Relaxed structures from a DFT study of interstitial Mg in Nb2O5 (C2/c)

They can include metastable forms and reference structures, such as a clean host or a free molecule. Learned potentials proposed many of the starting structures, and made any amorphous part.

A periodic cell (MgNb20O50, charge +2), relaxed in r2SCAN:
71
Lattice="6.3972 -7.3394 0.0298 -7.8231 -2.4465 5.3619 -4.9713 -7.3394 -5.4214" pbc="T T T"
Nb -0.754 -13.529 -4.071
O -5.355 -6.884 -4.082
Nb -3.578 -11.092 -4.043
Nb -3.568 -6.174 -4.047
O -1.753 -15.064 -3.424
O -1.754 -10.17 -3.392
O -4.271 -9.527 -2.879
O 2.131 -11.976 -2.847
O -0.708 -12.535 -2.489
O -7.07 -10.105 -2.532
O -0.74 -7.652 -2.465
O -3.234 -11.861 -2.022
O 3.16 -9.428 -1.987
O -3.267 -6.982 -1.999
Nb -4.232 -13.424 -1.361
Nb -1.497 -10.816 -1.381
O 0.342 -10.259 -1.351
Nb -7.943 -8.707 -1.403
Nb -4.305 -8.521 -1.367
O -6.11 -7.808 -1.412
O 0.329 -5.34 -1.368
O -6.004 -12.696 -1.333
Nb 2.149 -10.953 -1.332
Nb -1.447 -6.106 -1.314
Nb 2.102 -6.073 -1.337
Mg -6.705 -6.061 -0.828
O -2.288 -14.293 -0.735
O -8.857 -11.864 -0.706
O -2.484 -9.358 -0.662
O 3.92 -6.962 -0.661
O -2.476 -4.541 -0.683
O -4.878 -14.961 -0.184
O -4.985 -10.065 -0.205
O 1.386 -7.627 -0.203
O -5.006 -5.231 -0.206
O 1.39 -2.744 -0.157
O -1.417 -11.944 0.096
O -7.826 -14.39 0.197
O -7.83 -9.511 0.214
O -1.45 -7.043 0.241
O -1.445 -2.157 0.197
O -3.91 -12.591 0.695
O -10.354 -10.161 0.685
O -3.981 -7.709 0.712
O 2.429 -5.268 0.714
O -3.976 -2.827 0.687
O -6.745 -6.753 1.197
O -6.759 -11.783 1.334
Nb -8.547 -11.06 1.345
Nb -4.989 -11.031 1.34
Nb 1.393 -8.607 1.331
O -0.379 -4.477 1.341
Nb -2.14 -3.709 1.311
O -0.388 -9.33 1.355
Nb -2.161 -8.59 1.405
Nb -4.894 -6.156 1.449
Nb -8.629 -6.146 1.395
O -3.182 -10.146 2.022
O -9.56 -7.706 2.004
O -3.164 -5.239 2.025
O -5.704 -9.499 2.483
O 0.723 -7.077 2.535
O -5.713 -4.606 2.523
O -2.152 -7.6 2.931
O -8.509 -5.146 2.892
O -4.674 -6.969 3.405
O -4.698 -2.102 3.387
Nb -2.866 -10.938 4.057
O -1.09 -10.204 4.084
Nb -2.828 -6.056 4.102
Nb -5.745 -3.679 4.082

A periodic cell (MgNb20O50, charge +2), relaxed in r2SCAN:
71
Lattice="6.3972 -7.3394 0.0298 -7.8231 -2.4465 5.3619 -4.9713 -7.3394 -5.4214" pbc="T T T"
Nb -0.767 -13.472 -4.053
Nb -3.582 -11.046 -4.096
O -5.382 -6.907 -4.137
Nb -3.643 -6.141 -4.067
O -1.782 -15.029 -3.411
O -1.754 -10.125 -3.421
O -4.293 -9.492 -2.955
O 2.099 -11.95 -2.879
O -7.133 -10.051 -2.55
O -0.729 -12.497 -2.522
O -0.707 -7.594 -2.495
O -3.253 -11.862 -2.05
O 3.179 -9.412 -2.012
O -3.252 -6.955 -2.035
Nb -4.292 -13.396 -1.402
O -6.063 -12.662 -1.379
Nb -1.477 -10.919 -1.423
O 0.322 -10.221 -1.374
Nb -7.813 -8.53 -1.409
Nb -4.271 -8.508 -1.428
O -6.059 -7.769 -1.399
Nb -1.448 -6.033 -1.369
Nb 2.119 -6.035 -1.373
O 0.336 -5.316 -1.395
Nb 2.102 -10.945 -1.347
O -2.468 -9.38 -0.757
O -2.468 -14.297 -0.735
O -8.85 -11.845 -0.716
O 3.941 -6.962 -0.694
O -2.476 -4.501 -0.718
O -4.985 -14.956 -0.217
O -4.975 -10.044 -0.247
O 1.411 -7.596 -0.223
O -5.003 -5.116 -0.191
O 1.4 -2.734 -0.207
O -7.835 -14.376 0.172
O -1.43 -11.91 0.162
O -7.857 -9.475 0.159
O -1.403 -6.981 0.201
O -1.426 -2.159 0.192
O -3.963 -12.594 0.635
O -10.38 -10.141 0.652
O -3.982 -7.66 0.658
O 2.431 -5.254 0.675
O -3.975 -2.775 0.66
Nb -8.635 -6.287 1.214
O -6.73 -11.739 1.32
Nb -8.51 -11.026 1.34
Nb -4.943 -11.015 1.285
O -0.414 -9.301 1.29
Nb 1.415 -8.549 1.322
Nb -2.225 -8.426 1.302
O -6.786 -6.841 1.29
Nb -5.009 -6.108 1.344
O -0.392 -4.434 1.331
Nb -2.177 -3.721 1.341
Mg -0.983 -11.074 1.871
O -3.044 -10.132 1.913
O -9.606 -7.734 1.967
O -3.187 -5.244 1.997
O -5.624 -9.482 2.46
O 0.657 -7.055 2.489
O -5.709 -4.551 2.494
O -8.548 -5.136 2.695
O -2.149 -7.596 2.911
O -4.676 -6.938 3.361
O -4.692 -2.058 3.369
O -1.066 -10.352 3.873
Nb -2.947 -10.98 4.068
Nb -2.866 -6.063 4.06
Nb -5.614 -3.563 4.156

A periodic cell (MgNb48O120, charge +2), relaxed in r2SCAN:
169
Lattice="-12.7944 0 -0.0595 -3.5454 7.3394 -10.813 -3.5454 -7.3394 -10.813" pbc="T T T"
O -17.437 -0.386 -20.971
O -7.441 0.455 -20.302
O -10.26 -0.365 -19.644
O -12.781 0.289 -19.153
O -15.635 -0.302 -18.758
O -11.762 -2.076 -18.267
O -18.143 0.371 -18.298
Nb -9.95 -1.178 -17.596
Nb -6.381 -1.172 -17.58
O -8.166 -0.447 -17.594
Nb -16.335 1.248 -17.604
Nb -12.784 1.243 -17.601
O -14.555 2 -17.643
O -17.38 -2.072 -16.963
O -17.363 2.802 -16.973
O -10.973 0.368 -16.942
O -13.513 -0.271 -16.452
O -7.1 -2.714 -16.411
O -7.099 2.167 -16.442
O -9.954 -2.163 -16.064
O -16.331 0.286 -16.063
O -9.922 2.74 -16.039
O -12.483 -2.802 -15.576
O -12.462 2.088 -15.57
O -6.069 -0.351 -15.536
Nb -10.685 -3.736 -14.953
O -8.894 -4.426 -14.9
Nb -7.095 -3.707 -14.886
O -15.293 -1.993 -14.924
Nb -17.083 -1.26 -14.914
Nb -13.521 -1.273 -14.921
O -8.881 0.458 -14.901
Nb -10.652 1.206 -14.914
Nb -7.098 1.197 -14.902
O -15.271 2.894 -14.927
Nb -17.053 3.625 -14.928
Nb -13.489 3.627 -14.928
O -11.684 -0.365 -14.259
O -11.687 4.521 -14.252
O -5.295 -2.811 -14.204
O -5.294 2.086 -14.218
O -14.179 -4.622 -13.764
O -14.22 5.161 -13.755
O -7.811 -2.182 -13.698
O -14.2 0.288 -13.742
O -7.818 2.728 -13.734
O -17.062 -5.182 -13.374
O -10.641 -2.742 -13.367
O -17.06 -0.275 -13.38
O -10.673 2.151 -13.354
O -17.055 4.608 -13.392
O -13.177 -2.065 -12.891
O -13.19 2.819 -12.866
O -6.794 -4.545 -12.827
O -6.79 0.369 -12.846
O -6.789 5.25 -12.846
Nb -11.429 -1.02 -12.272
Nb -11.45 -6.271 -12.239
Nb -7.796 -6.11 -12.204
O -9.627 -5.379 -12.234
Nb -14.168 -3.637 -12.233
Nb -4.969 -3.637 -12.166
O -15.957 -2.938 -12.226
Nb -7.779 -1.167 -12.179
O -9.59 -0.467 -12.203
Nb -14.242 1.305 -12.226
Nb -4.994 1.284 -12.184
O -16.013 2.029 -12.237
Nb -11.386 3.709 -12.19
Nb -7.817 3.708 -12.195
O -9.601 4.431 -12.197
Nb -14.247 6.096 -12.198
Nb -4.992 6.141 -12.175
Mg -10.233 -3.618 -11.666
O -12.223 -4.516 -11.613
O -5.995 -2.086 -11.512
O -12.411 0.429 -11.532
O -6.014 2.811 -11.524
O -12.41 5.245 -11.541
O -14.806 -5.18 -11.054
O -14.912 -0.263 -11.059
O -8.535 -2.78 -11.034
O -8.527 2.159 -11.036
O -14.94 4.594 -11.049
O -8.543 7.055 -11.034
O -11.347 -2.17 -10.793
O -11.375 -7.096 -10.633
O -4.972 -4.621 -10.631
O -4.974 0.297 -10.639
O -11.378 2.745 -10.643
O -4.978 5.165 -10.638
O -13.846 -2.799 -10.179
O -13.906 2.088 -10.162
O -7.497 -5.265 -10.127
O -7.499 -0.375 -10.144
O -7.503 4.529 -10.149
O -10.274 -4.303 -9.654
Nb -14.908 -6.181 -9.521
Nb -5.69 -6.169 -9.473
Nb -12.154 -3.681 -9.455
O -3.885 -1.983 -9.475
Nb -14.906 -1.23 -9.517
Nb -5.658 -1.228 -9.49
O -10.314 0.467 -9.499
Nb -12.09 1.215 -9.47
Nb -8.524 1.18 -9.498
O -3.921 2.892 -9.46
Nb -14.94 3.61 -9.496
Nb -5.709 3.629 -9.471
O -10.306 5.336 -9.486
Nb -12.102 6.037 -9.469
Nb -8.526 6.068 -9.496
Nb -8.42 -3.715 -9.38
O -13.078 -5.256 -8.844
O -6.685 -2.794 -8.815
O -13.1 -0.352 -8.848
O -6.723 2.082 -8.828
O -13.125 4.509 -8.838
O -2.813 -4.612 -8.322
O -9.228 -2.147 -8.325
O -2.83 0.283 -8.303
O -9.245 2.733 -8.35
O -2.845 5.174 -8.296
O -5.688 -5.173 -7.935
O -12.039 -2.706 -7.944
O -5.673 -0.27 -7.942
O -12.082 2.172 -7.929
O -5.696 4.612 -7.938
O -14.576 -2.088 -7.486
O -14.614 2.81 -7.468
O -8.207 -4.522 -7.438
O -8.208 0.368 -7.45
Nb -6.359 -3.625 -6.768
Nb -2.804 -3.635 -6.783
O -4.592 -2.896 -6.774
Nb -12.806 -1.154 -6.785
Nb -9.24 -1.163 -6.79
O -11.017 -0.433 -6.797
Nb -6.412 1.262 -6.784
Nb -2.848 1.27 -6.757
O -4.626 1.995 -6.773
Nb -12.815 3.72 -6.781
Nb -9.248 3.724 -6.822
O -11.03 4.451 -6.804
O -7.416 -2.092 -6.135
O -13.829 0.373 -6.149
O -7.437 2.818 -6.14
O -9.964 2.165 -5.669
O -9.948 -2.721 -5.642
O -3.55 -0.287 -5.616
O -12.792 -2.163 -5.269
O -6.403 0.272 -5.254
O -12.808 2.737 -5.248
O -8.918 -0.37 -4.752
O -2.514 -2.817 -4.734
O -2.534 2.083 -4.722
O -5.323 -2.015 -4.098
Nb -7.102 -1.312 -4.127
Nb -3.53 -1.28 -4.087
O -11.738 0.458 -4.113
Nb -13.52 1.181 -4.101
Nb -9.949 1.181 -4.143
O -8.136 2.061 -3.481
O -1.75 -0.37 -3.406
O -4.27 0.266 -2.927
O -7.068 -0.342 -2.557
O -9.659 0.333 -2.06
O -12.454 -0.461 -1.408
O -2.47 0.355 -0.708

A periodic cell (MgNb20O50, charge +2), relaxed in HSE06:
71
Lattice="6.3972 -7.3394 0.0298 -7.8231 -2.4465 5.3619 -4.9713 -7.3394 -5.4214" pbc="T T T"
Nb -0.76 -13.523 -4.082
O -5.348 -6.78 -4.084
Nb -3.564 -11.081 -4.029
Nb -3.552 -6.159 -4.039
O -1.743 -15.033 -3.428
O -1.744 -10.148 -3.373
O 2.164 -11.987 -2.783
O -4.24 -9.538 -2.807
O -7.117 -10.08 -2.604
O -0.727 -12.554 -2.53
O -0.776 -7.633 -2.536
O -3.242 -11.883 -2.031
O 3.151 -9.456 -1.991
O -3.272 -7.01 -2.004
Nb -4.229 -13.423 -1.351
Nb -1.5 -10.836 -1.402
O 0.335 -10.356 -1.353
Nb -7.942 -8.7 -1.42
Nb -4.284 -8.526 -1.351
O -6.094 -7.859 -1.39
O 0.332 -5.447 -1.352
O -6.015 -12.793 -1.339
Nb 2.156 -10.961 -1.321
Nb -1.463 -6.105 -1.331
Nb 2.118 -6.08 -1.32
Mg -6.693 -6.071 -0.827
O -2.291 -14.326 -0.732
O -8.85 -11.901 -0.696
O -2.47 -9.4 -0.663
O 3.931 -6.991 -0.65
O -2.477 -4.562 -0.675
O -4.988 -5.224 -0.157
O -4.854 -14.94 -0.121
O -4.951 -10.043 -0.131
O 1.427 -7.612 -0.129
O 1.435 -2.722 -0.084
O -1.447 -11.964 0.028
O -7.867 -14.404 0.122
O -7.864 -9.536 0.136
O -1.486 -2.177 0.129
O -1.486 -7.059 0.164
O -3.913 -12.565 0.694
O -10.359 -10.13 0.68
O -3.983 -7.675 0.713
O 2.43 -5.239 0.717
O -3.984 -2.799 0.678
O -6.749 -6.681 1.202
O -6.759 -11.673 1.336
Nb -8.562 -11.049 1.331
Nb 1.41 -8.597 1.349
O -0.38 -4.364 1.342
Nb -2.16 -3.705 1.297
Nb -4.976 -11.02 1.358
O -0.383 -9.223 1.362
Nb -2.173 -8.584 1.387
Nb -4.894 -6.151 1.449
Nb -8.643 -6.136 1.373
O -3.172 -10.119 2.029
O -9.555 -7.672 2.008
O -3.181 -5.218 2.011
O -5.664 -9.518 2.559
O 0.761 -7.088 2.605
O -5.68 -4.63 2.599
O -8.553 -5.146 2.828
O -2.189 -7.586 2.857
O -4.691 -6.995 3.383
O -4.68 -2.128 3.391
Nb -2.884 -10.952 4.046
O -1.092 -10.322 4.085
Nb -2.85 -6.07 4.079
Nb -5.724 -3.683 4.097

A periodic cell (MgNb20O50, charge +1, net moment 1 μB), relaxed in HSE06:
71
Lattice="6.3972 -7.3394 0.0298 -7.8231 -2.4465 5.3619 -4.9713 -7.3394 -5.4214" pbc="T T T"
Nb -0.768 -13.52 -4.085
O -5.355 -6.781 -4.092
Nb -3.564 -11.062 -4.028
Nb -3.557 -6.162 -4.043
O -1.74 -15.035 -3.418
O -1.731 -10.136 -3.38
O 2.155 -11.991 -2.786
O -4.233 -9.535 -2.81
O -7.129 -10.119 -2.608
O -0.725 -12.555 -2.53
O -0.773 -7.636 -2.529
O -3.226 -11.874 -2.024
O 3.14 -9.457 -1.993
O -3.255 -7.002 -2.011
Nb -1.499 -10.828 -1.407
O 0.342 -10.352 -1.362
Nb -7.912 -8.71 -1.424
O -6.037 -7.824 -1.404
O 0.334 -5.449 -1.355
Nb -4.182 -13.435 -1.346
O -6.006 -12.805 -1.314
Nb 2.156 -10.962 -1.325
Nb -4.282 -8.51 -1.349
Nb -1.462 -6.108 -1.334
Nb 2.122 -6.082 -1.307
Mg -6.713 -6.076 -0.822
O -2.354 -14.245 -0.685
O -8.842 -11.894 -0.709
O -2.457 -9.395 -0.657
O -2.481 -4.572 -0.694
O 3.931 -7 -0.649
O -4.994 -5.224 -0.153
O -4.87 -14.947 -0.12
O -4.955 -10.033 -0.133
O 1.431 -7.613 -0.114
O 1.442 -2.726 -0.086
O -1.43 -11.935 0.035
O -7.869 -14.406 0.117
O -1.484 -2.187 0.126
O -7.879 -9.514 0.177
O -1.484 -7.053 0.169
O -3.925 -12.545 0.707
O -10.376 -10.137 0.674
O -3.977 -7.675 0.713
O 2.434 -5.243 0.718
O -3.986 -2.802 0.665
O -6.761 -6.694 1.19
O -6.76 -11.675 1.332
Nb -8.556 -11.024 1.316
Nb -8.652 -6.151 1.348
O -0.366 -4.37 1.344
Nb -2.156 -3.711 1.294
Nb -4.982 -11.014 1.355
O -0.386 -9.225 1.355
Nb -2.176 -8.582 1.386
Nb 1.409 -8.61 1.364
Nb -4.902 -6.147 1.456
O -3.176 -10.111 2.028
O -9.563 -7.675 2.006
O -3.185 -5.24 2.011
O -5.665 -9.521 2.569
O 0.762 -7.083 2.597
O -5.7 -4.658 2.59
O -8.57 -5.141 2.81
O -2.182 -7.588 2.859
O -4.693 -7.007 3.382
O -4.734 -2.16 3.356
Nb -2.876 -10.964 4.038
O -1.103 -10.329 4.079
Nb -2.828 -6.06 4.077
Nb -5.709 -3.664 4.073

A periodic cell (MgNb20O50, charge +2), relaxed in DD-RSH-CAM:
71
Lattice="6.3972 -7.3394 0.0298 -7.8231 -2.4465 5.3619 -4.9713 -7.3394 -5.4214" pbc="T T T"
O 1.052 -14.08 -4.057
Nb -0.763 -13.515 -4.084
Nb -3.558 -11.071 -4.02
Nb -3.546 -6.151 -4.032
O -1.739 -15.022 -3.425
O -1.738 -10.14 -3.363
O 2.178 -11.995 -2.764
O -4.228 -9.543 -2.782
O -7.135 -10.066 -2.628
O -0.792 -7.623 -2.56
O -0.734 -12.567 -2.531
O -3.244 -11.893 -2.037
O 3.147 -9.469 -1.997
O -3.273 -7.02 -2.011
Nb -1.503 -10.845 -1.409
O 0.333 -10.391 -1.356
Nb -7.942 -8.7 -1.428
O -6.092 -7.864 -1.377
Nb -4.227 -13.427 -1.344
O -6.019 -12.831 -1.341
Nb 2.158 -10.97 -1.315
Nb -4.28 -8.528 -1.342
Nb -1.468 -6.111 -1.34
Nb 2.125 -6.087 -1.309
O 0.333 -5.489 -1.345
Mg -6.693 -6.076 -0.829
O -2.285 -14.336 -0.731
O -8.847 -11.914 -0.69
O -2.467 -9.415 -0.659
O -2.481 -4.574 -0.668
O 3.935 -7.004 -0.641
O -4.993 -5.228 -0.151
O -4.837 -14.93 -0.1
O -4.938 -10.029 -0.109
O 1.444 -7.604 -0.105
O 1.456 -2.711 -0.06
O -1.453 -11.981 0.002
O -7.885 -14.413 0.099
O -7.879 -9.548 0.11
O -1.501 -7.068 0.14
O -1.505 -2.188 0.107
O -3.912 -12.553 0.689
O -10.36 -10.118 0.673
O -3.983 -7.66 0.708
O 2.43 -5.227 0.718
O -3.99 -2.791 0.67
O -6.751 -6.652 1.194
O -6.759 -11.632 1.337
Nb -8.567 -11.041 1.321
O -0.38 -4.321 1.342
Nb -2.168 -3.699 1.288
Nb -4.971 -11.009 1.368
O -0.382 -9.181 1.366
Nb -2.178 -8.577 1.378
Nb 1.417 -8.591 1.358
Nb -8.649 -6.129 1.363
Nb -4.893 -6.143 1.452
O -3.169 -10.108 2.035
O -9.553 -7.657 2.014
O -3.186 -5.208 2.008
O -5.647 -9.529 2.585
O 0.778 -7.096 2.629
O -5.666 -4.642 2.62
O -2.205 -7.576 2.834
O -8.569 -5.141 2.806
O -4.699 -7.008 3.373
O -4.673 -2.139 3.388
Nb -2.89 -10.961 4.038
O -1.092 -10.368 4.086
Nb -2.86 -6.08 4.068
Nb -5.716 -3.689 4.103

A periodic cell (MgNb20O50, charge +1, net moment 1 μB), relaxed in DD-RSH-CAM:
71
Lattice="6.3972 -7.3394 0.0298 -7.8231 -2.4465 5.3619 -4.9713 -7.3394 -5.4214" pbc="T T T"
O 1.044 -14.083 -4.063
Nb -0.771 -13.513 -4.087
Nb -3.558 -11.053 -4.019
Nb -3.552 -6.155 -4.036
O -1.735 -15.027 -3.417
O -1.726 -10.129 -3.371
O 2.168 -11.999 -2.768
O -4.218 -9.541 -2.786
O -7.137 -10.111 -2.641
O -0.789 -7.626 -2.551
O -0.733 -12.569 -2.53
O -3.228 -11.882 -2.03
O 3.137 -9.47 -1.998
O -3.255 -7.01 -2.018
Nb -1.501 -10.835 -1.413
O 0.341 -10.386 -1.365
Nb -7.911 -8.712 -1.431
O -6.024 -7.822 -1.388
Nb -4.177 -13.438 -1.337
O -6.01 -12.843 -1.317
Nb 2.157 -10.97 -1.32
Nb -4.278 -8.512 -1.341
Nb -1.467 -6.113 -1.344
Nb 2.129 -6.089 -1.296
O 0.336 -5.49 -1.347
Mg -6.715 -6.081 -0.823
O -2.357 -14.238 -0.674
O -8.84 -11.907 -0.705
O -2.452 -9.409 -0.653
O -2.485 -4.584 -0.689
O 3.936 -7.013 -0.64
O -4.855 -14.936 -0.098
O -4.941 -10.019 -0.109
O 1.448 -7.606 -0.09
O -4.999 -5.228 -0.146
O 1.461 -2.717 -0.062
O -1.433 -11.946 0.011
O -7.887 -14.416 0.095
O -1.499 -7.061 0.145
O -1.503 -2.199 0.102
O -7.9 -9.524 0.161
O -3.926 -12.531 0.703
O -10.382 -10.127 0.666
O -3.976 -7.662 0.709
O 2.436 -5.233 0.719
O -3.991 -2.796 0.658
O -6.764 -6.665 1.184
O -6.758 -11.635 1.332
Nb -8.559 -11.013 1.307
Nb -8.66 -6.143 1.339
O -0.365 -4.33 1.34
Nb -2.162 -3.709 1.283
Nb -4.977 -11.003 1.364
O -0.385 -9.183 1.357
Nb -2.181 -8.575 1.376
Nb 1.415 -8.605 1.373
Nb -4.901 -6.141 1.458
O -3.173 -10.099 2.035
O -9.562 -7.66 2.012
O -3.19 -5.231 2.009
O -5.65 -9.532 2.595
O 0.782 -7.091 2.623
O -5.685 -4.673 2.612
O -2.198 -7.578 2.835
O -8.585 -5.133 2.788
O -4.743 -2.175 3.347
O -4.7 -7.021 3.371
Nb -2.882 -10.972 4.029
O -1.102 -10.373 4.08
Nb -2.837 -6.071 4.067
Nb -5.702 -3.67 4.075
